Relaxed structures: Hf2TaNbN4

One point defect at a time was put into Hf2TaNbN4: Ta-on-Nb antisite; Hf vacancy (site 2 of 2). The perfect cell has 32 atoms. Its lattice was held, and the atoms relaxed.

Hf2TaNbN4 (P3m1), relaxed in r2SCAN (VASP):
{"group": "P3m1", "cell": {"a": 3.046, "c": 11.004}, "sites": [["Hf", "1a", 0, 0, 0.3716], ["Hf", "1c", "2/3", "1/3", 0.1285], ["N", "1b", "1/3", "2/3", 0.2495], ["N", "1b", "1/3", "2/3", 0.5016], ["N", "1b", "1/3", "2/3", 0.7513], ["N", "1b", "1/3", "2/3", 0.9977], ["Nb", "1c", "2/3", "1/3", 0.6237], ["Ta", "1a", 0, 0, 0.876]]}

Hf2TaNbN4 (P3m1), relaxed in PBEsol (VASP):
{"group": "P3m1", "cell": {"a": 3.032, "c": 10.916}, "sites": [["Hf", "1a", 0, 0, 0.6274], ["Hf", "1c", "2/3", "1/3", 0.8723], ["N", "1b", "1/3", "2/3", 0.0035], ["N", "1b", "1/3", "2/3", 0.249], ["N", "1b", "1/3", "2/3", 0.497], ["N", "1b", "1/3", "2/3", 0.7503], ["Nb", "1c", "2/3", "1/3", 0.3759], ["Ta", "1a", 0, 0, 0.1245]]}

A neutral Ta-on-Nb antisite in Hf2TaNbN4 (P3m1), 32-atom cell, relaxed in r2SCAN (VASP):
{"group": "P3m1", "cell": {"a": 6.092, "c": 11.004}, "sites": [["Hf", "1a", 0, 0, 0.1286], ["Hf", "1c", "2/3", "1/3", 0.3724], ["Hf", "3d", 0.1668, 0.3336, 0.3713], ["Hf", "3d", 0.5001, 0.0003, 0.1285], ["N", "1b", "1/3", "2/3", 0.2495], ["N", "1b", "1/3", "2/3", 0.5013], ["N", "1b", "1/3", "2/3", 0.7516], ["N", "1b", "1/3", "2/3", 0.9977], ["N", "3d", 0.3298, 0.1649, 0.7507], ["N", "3d", 0.3302, 0.1651, 0.502], ["N", "3d", 0.3337, 0.1668, 0.2497], ["N", "3d", 0.3337, 0.1668, 0.9976], ["Nb", "3d", 0.0016, 0.5008, 0.6238], ["Ta", "1a", 0, 0, 0.6234], ["Ta", "1c", "2/3", "1/3", 0.8755], ["Ta", "3d", 0.1667, 0.3334, 0.8764]]}

A neutral Ta-on-Nb antisite in Hf2TaNbN4 (P3m1), 32-atom cell, relaxed in PBEsol (VASP):
{"group": "P3m1", "cell": {"a": 6.064, "c": 10.916}, "sites": [["Hf", "1a", 0, 0, 0.3733], ["Hf", "1b", "1/3", "2/3", 0.1278], ["Hf", "3d", 0.3331, 0.1666, 0.1277], ["Hf", "3d", 0.5001, 0.0003, 0.3722], ["N", "1c", "2/3", "1/3", 0.2496], ["N", "1c", "2/3", "1/3", 0.5027], ["N", "1c", "2/3", "1/3", 0.7513], ["N", "1c", "2/3", "1/3", 0.9965], ["N", "3d", 0.1665, 0.333, 0.9964], ["N", "3d", 0.1665, 0.333, 0.2498], ["N", "3d", 0.1679, 0.3359, 0.5033], ["N", "3d", 0.1681, 0.3362, 0.7505], ["Nb", "3d", 0.3346, 0.1673, 0.6242], ["Ta", "1a", 0, 0, 0.8749], ["Ta", "1b", "1/3", "2/3", 0.6239], ["Ta", "3d", 0.5001, 0.0002, 0.8758]]}

A neutral Hf vacancy (site 2 of 2) in Hf2TaNbN4 (P3m1), 32-atom cell, relaxed in r2SCAN (VASP):
{"group": "P3m1", "cell": {"a": 6.092, "c": 11.004}, "sites": [["Hf", "1c", "2/3", "1/3", 0.378], ["Hf", "3d", 0.1625, 0.3249, 0.3683], ["Hf", "3d", 0.5055, 0.0111, 0.1249], ["N", "1b", "1/3", "2/3", 0.245], ["N", "1b", "1/3", "2/3", 0.502], ["N", "1b", "1/3", "2/3", 0.7511], ["N", "1b", "1/3", "2/3", 0.999], ["N", "3d", 0.3305, 0.1652, 0.7507], ["N", "3d", 0.3314, 0.1657, 0.5034], ["N", "3d", 0.3439, 0.172, 0.9952], ["N", "3d", 0.3458, 0.1729, 0.2531], ["Nb", "1a", 0, 0, 0.6248], ["Nb", "3d", 0.0019, 0.501, 0.6241], ["Ta", "1c", "2/3", "1/3", 0.8731], ["Ta", "3d", 0.1648, 0.3297, 0.8801]]}

A neutral Hf vacancy (site 2 of 2) in Hf2TaNbN4 (P3m1), 32-atom cell, relaxed in PBEsol (VASP):
{"group": "P3m1", "cell": {"a": 6.064, "c": 10.916}, "sites": [["Hf", "1c", "2/3", "1/3", 0.3781], ["Hf", "3d", 0.1637, 0.3274, 0.3692], ["Hf", "3d", 0.5049, 0.0099, 0.1249], ["N", "1b", "1/3", "2/3", 0.2455], ["N", "1b", "1/3", "2/3", 0.5032], ["N", "1b", "1/3", "2/3", 0.7513], ["N", "1b", "1/3", "2/3", 0.9978], ["N", "3d", 0.3303, 0.1652, 0.7504], ["N", "3d", 0.3308, 0.1654, 0.5046], ["N", "3d", 0.3426, 0.1713, 0.994], ["N", "3d", 0.344, 0.172, 0.2526], ["Nb", "1a", 0, 0, 0.625], ["Nb", "3d", 0.0016, 0.5008, 0.6245], ["Ta", "1c", "2/3", "1/3", 0.8725], ["Ta", "3d", 0.165, 0.33, 0.8795]]}
